Computed properties of Ti2Rh2GeSi (Pmc21)

This crystal was modelled from Mn2Rh2GeSi (Pmc21; itself made from Mn2Co2SiGe by substitution) by replacing Mn by Ti.

We optimised the atoms and lattice with plane-wave PBEsol, keeping the symmetry.

Computing times, on virtual CPUs of a shared Intel Xeon (Granite Rapids) server
Method | k-points | One run
PBEsol | 8×4×5 | 99 s on 2 CPUs
r2SCAN | 8×4×5 | 1.9 min on 1 CPU
One run is the wall time to compute the 12-atom cell from scratch, at fixed geometry with those k-points, plus any analysis of its bands, orbitals and charges, which differs between methods.

The density of states is a broadened average over interpolated bands, and can be 20% or more from the value at the Fermi level itself.

Method | Formation energy (eV/atom) | Volume per atom (Å³) | Density of states within 0.4 eV of E_F (states/eV per atom)
PBEsol | −0.934 | 14.48 | 0.73

It has no band gap in PBEsol, and the states at the Fermi level are mainly Ti d and Rh d. The machine-learned potential SevenNet-0 has no result, as it relaxes the parent to another structure.

data_Ti2Rh2GeSi
_symmetry_space_group_name_H-M 'Pmc21'
_symmetry_Int_Tables_number 26
_cell_length_a 3.828
_cell_length_b 7.285
_cell_length_c 6.228
_cell_angle_alpha 90
_cell_angle_beta 90
_cell_angle_gamma 90
loop_
_atom_site_label
_atom_site_fract_x
_atom_site_fract_y
_atom_site_fract_z
Si1 0.5 0.3704 0.2645
Ti1 0.5 0.0623 0.0284
Ti2 0 0.5624 0.4747
Ge1 0 0.1299 0.741
Rh1 0.5 0.6779 0.1462
Rh2 0 0.1947 0.3452